Relaxed structures: Sb2Se2Te

Sheets with different numbers of (0001) layers were taken from layered Sb2Se2Te, stacked as in the bulk. Each sheet stands free in vacuum, and its atoms and in-plane lattice relaxed.

A sheet of Sb2Se2Te (R3m), 3 layers, relaxed in PBE+D3(BJ) (VASP):
15
Lattice="4.0937 0 0 -2.0469 3.5453 0 0 0 39.0464" pbc="T T F"
Te 0 0 6.41
Sb 2.047 1.182 8.201
Se 0 2.364 10.025
Sb 0 0 11.845
Se 2.047 1.182 13.379
Te 0 2.364 16.036
Sb 0 0 17.832
Se 2.047 1.182 19.657
Sb 0 2.364 21.482
Se 0 0 23.011
Te 2.047 1.182 25.67
Sb 0 2.364 27.47
Se 0 0 29.287
Sb 2.047 1.182 31.124
Se 0 2.364 32.635
